Relaxed structures: ThPdSn

The amount of As in ThPdSn was varied, by putting it in place of one Sn atom in cells of 24 and 12 atoms. In each cell the atoms and the lattice relaxed.

ThPdSn (F-43m), relaxed in TPSS (VASP):
{"group": "F-43m", "cell": {"a": 6.764}, "sites": [["Pd", "4a", 0, 0, 0], ["Sn", "4d", 0.25, 0.25, 0.75], ["Th", "4c", 0.25, 0.25, 0.25]]}

As substituting for Sn in ThPdSn (F-43m), 12.5% As, relaxed in r2SCAN (our DFT code):
{"group": "F-43m", "cell": {"a": 13.509}, "sites": [["As", "4a", 0, 0, 0], ["Pd", "16e", 0.1239, 0.1239, 0.6239], ["Pd", "16e", 0.1279, 0.1279, 0.1279], ["Sn", "4b", 0, 0, 0.5], ["Sn", "24g", 0.0019, 0.25, 0.75], ["Th", "4c", 0.25, 0.25, 0.25], ["Th", "4d", 0.25, 0.25, 0.75], ["Th", "24f", 0, 0, 0.2472]]}

As substituting for Sn in ThPdSn (F-43m), 12.5% As, relaxed in PBEsol (our DFT code):
{"group": "F-43m", "cell": {"a": 13.373}, "sites": [["As", "4a", 0, 0, 0], ["Pd", "16e", 0.1239, 0.1239, 0.6239], ["Pd", "16e", 0.1262, 0.1262, 0.1262], ["Sn", "4b", 0, 0, 0.5], ["Sn", "24g", 0.0014, 0.25, 0.75], ["Th", "4c", 0.25, 0.25, 0.25], ["Th", "4d", 0.25, 0.25, 0.75], ["Th", "24f", 0, 0, 0.2476]]}

As substituting for Sn in ThPdSn (F-43m), 25% As, relaxed in r2SCAN (our DFT code):
{"group": "P-43m", "cell": {"a": 6.73}, "sites": [["As", "1a", 0, 0, 0], ["Pd", "4e", 0.2517, 0.2517, 0.7483], ["Sn", "3c", 0, 0.5, 0.5], ["Th", "1b", 0.5, 0.5, 0.5], ["Th", "3d", 0, 0, 0.5]]}

As substituting for Sn in ThPdSn (F-43m), 25% As, relaxed in PBEsol (our DFT code):
{"group": "P-43m", "cell": {"a": 6.662}, "sites": [["As", "1a", 0, 0, 0], ["Pd", "4e", 0.2495, 0.2495, 0.7505], ["Sn", "3c", 0, 0.5, 0.5], ["Th", "1b", 0.5, 0.5, 0.5], ["Th", "3d", 0, 0, 0.5]]}

As substituting for Sn in ThPdSn (F-43m), 25% As, relaxed in AM05 (VASP):
{"group": "P-43m", "cell": {"a": 6.659}, "sites": [["As", "1a", 0, 0, 0], ["Pd", "4e", 0.2493, 0.2493, 0.7507], ["Sn", "3c", 0, 0.5, 0.5], ["Th", "1b", 0.5, 0.5, 0.5], ["Th", "3d", 0, 0, 0.5]]}

As substituting for Sn in ThPdSn (F-43m), 25% As, relaxed in TPSS (VASP):
{"group": "P-43m", "cell": {"a": 6.718}, "sites": [["As", "1a", 0, 0, 0], ["Pd", "4e", 0.2503, 0.2503, 0.7497], ["Sn", "3c", 0, 0.5, 0.5], ["Th", "1b", 0.5, 0.5, 0.5], ["Th", "3d", 0, 0, 0.5]]}
